Relaxed structures: HfZrO4

In HfZrO4, every Hf atom was replaced by Si or Ti. Each began in the structure of HfZrO4, and the atoms and the lattice relaxed within its symmetry.

TiZrO4 (I-4m2), held on the lattice of HfZrO4, relaxed in PBE (VASP):
{"group": "I-4m2", "cell": {"a": 4.018, "c": 10.677}, "sites": [["O", "4e", 0, 0, 0.1909], ["O", "4f", 0, 0.5, 0.5418], ["Ti", "2a", 0, 0, 0], ["Zr", "2d", 0, 0.5, 0.75]]}
